Relaxed structures: HfNbPd

The outermost plane of Pd on both faces of a (100) film of HfNbPd was replaced by Ni, Ag or Pt. The film has 15 atoms in its cell. They relaxed, at the in-plane lattice that an earlier step gave it.

A (100) film of HfNbPd, about 8 Å thick (on the ordered crystal's own axes), relaxed in PBEsol:
15
Lattice="3.3814 0 0 0 9.2487 0 0 0 19.7645" pbc="T T F"
Hf 1.691 2.065 6.564
Pd 1.691 8.452 6.569
Nb 1.691 5.301 6.779
Pd 0 0.822 8.084
Nb 0 3.884 8.145
Hf 0 7.165 8.231
Hf 1.691 2.089 9.882
Nb 1.691 5.359 9.882
Pd 1.691 8.552 9.882
Hf 0 7.165 11.533
Nb 0 3.884 11.62
Pd 0 0.822 11.68
Nb 1.691 5.301 12.986
Hf 1.691 2.065 13.2
Pd 1.691 8.452 13.195

A (100) film of HfNbPd, about 8 Å thick (on the ordered crystal's own axes), relaxed in r2SCAN:
15
Lattice="3.3814 0 0 0 9.2487 0 0 0 19.7645" pbc="T T F"
Hf 1.691 2.059 6.515
Pd 1.691 8.439 6.497
Nb 1.691 5.299 6.72
Pd 0 0.825 8.05
Nb 0 3.894 8.118
Hf 0 7.172 8.211
Hf 1.691 2.089 9.882
Nb 1.691 5.358 9.882
Pd 1.691 8.556 9.882
Nb 0 3.894 11.647
Hf 0 7.172 11.554
Pd 0 0.825 11.715
Nb 1.691 5.299 13.044
Hf 1.691 2.059 13.25
Pd 1.691 8.439 13.268

A (100) film of HfNbPd, about 8 Å thick (on the ordered crystal's own axes), with Ni for the outermost Pd, relaxed in PBEsol:
15
Lattice="3.3814 0 0 0 9.2487 0 0 0 19.638" pbc="T T F"
Hf 1.691 2.067 6.516
Nb 1.691 5.332 6.708
Ni 1.691 8.453 6.765
Pd 0 0.797 7.993
Nb 0 3.886 8.08
Hf 0 7.156 8.18
Hf 1.691 2.084 9.819
Nb 1.691 5.35 9.819
Pd 1.691 8.566 9.819
Hf 0 7.156 11.458
Pd 0 0.797 11.645
Nb 0 3.886 11.558
Nb 1.691 5.332 12.93
Ni 1.691 8.453 12.873
Hf 1.691 2.067 13.122

A (100) film of HfNbPd, about 8 Å thick (on the ordered crystal's own axes), with Ni for the outermost Pd, relaxed in r2SCAN:
15
Lattice="3.3814 0 0 0 9.2487 0 0 0 19.638" pbc="T T F"
Hf 1.691 2.066 6.465
Nb 1.691 5.349 6.642
Ni 1.691 8.409 6.692
Pd 0 0.795 7.938
Nb 0 3.902 8.047
Hf 0 7.168 8.165
Hf 1.691 2.082 9.819
Nb 1.691 5.339 9.819
Pd 1.691 8.58 9.819
Hf 0 7.168 11.473
Nb 0 3.902 11.591
Pd 0 0.795 11.7
Ni 1.691 8.409 12.946
Nb 1.691 5.349 12.996
Hf 1.691 2.066 13.173

A (100) film of HfNbPd, about 8 Å thick (on the ordered crystal's own axes), with Ag for the outermost Pd, relaxed in PBEsol:
15
Lattice="3.3814 0 0 0 9.2487 0 0 0 19.638" pbc="T T F"
Ag 1.691 8.449 6.314
Hf 1.691 2.22 6.535
Nb 1.691 5.312 6.674
Pd 0 0.774 7.948
Nb 0 3.891 8.124
Hf 0 7.101 8.17
Hf 1.691 2.024 9.819
Nb 1.691 5.343 9.819
Pd 1.691 8.517 9.819
Nb 0 3.891 11.514
Hf 0 7.101 11.468
Pd 0 0.774 11.69
Nb 1.691 5.312 12.964
Hf 1.691 2.22 13.103
Ag 1.691 8.449 13.324

A (100) film of HfNbPd, about 8 Å thick (on the ordered crystal's own axes), with Ag for the outermost Pd, relaxed in r2SCAN:
15
Lattice="3.3814 0 0 0 9.2487 0 0 0 19.638" pbc="T T F"
Ag 1.691 8.444 6.231
Hf 1.691 2.217 6.486
Nb 1.691 5.312 6.616
Pd 0 0.775 7.908
Nb 0 3.901 8.098
Hf 0 7.105 8.149
Hf 1.691 2.015 9.819
Nb 1.691 5.338 9.819
Pd 1.691 8.519 9.819
Nb 0 3.901 11.54
Hf 0 7.105 11.489
Pd 0 0.775 11.73
Nb 1.691 5.312 13.022
Hf 1.691 2.217 13.152
Ag 1.691 8.444 13.407

A (100) film of HfNbPd, about 8 Å thick (on the ordered crystal's own axes), with Pt for the outermost Pd, relaxed in PBEsol:
15
Lattice="3.3814 0 0 0 9.2487 0 0 0 19.638" pbc="T T F"
Hf 1.691 2.018 6.483
Pt 1.691 8.425 6.531
Nb 1.691 5.324 6.696
Pd 0 0.835 8.043
Nb 0 3.889 8.053
Hf 0 7.178 8.162
Hf 1.691 2.12 9.819
Nb 1.691 5.353 9.819
Pd 1.691 8.569 9.819
Hf 0 7.178 11.476
Pd 0 0.835 11.595
Nb 0 3.889 11.585
Nb 1.691 5.324 12.942
Pt 1.691 8.425 13.107
Hf 1.691 2.018 13.155

A (100) film of HfNbPd, about 8 Å thick (on the ordered crystal's own axes), with Pt for the outermost Pd, relaxed in r2SCAN:
15
Lattice="3.3814 0 0 0 9.2487 0 0 0 19.638" pbc="T T F"
Hf 1.691 2.006 6.433
Pt 1.691 8.401 6.465
Nb 1.691 5.323 6.632
Pd 0 0.841 8.014
Nb 0 3.902 8.021
Hf 0 7.188 8.141
Hf 1.691 2.126 9.819
Nb 1.691 5.354 9.819
Pd 1.691 8.576 9.819
Hf 0 7.188 11.497
Pd 0 0.841 11.624
Nb 0 3.902 11.617
Nb 1.691 5.323 13.006
Hf 1.691 2.006 13.205
Pt 1.691 8.401 13.173
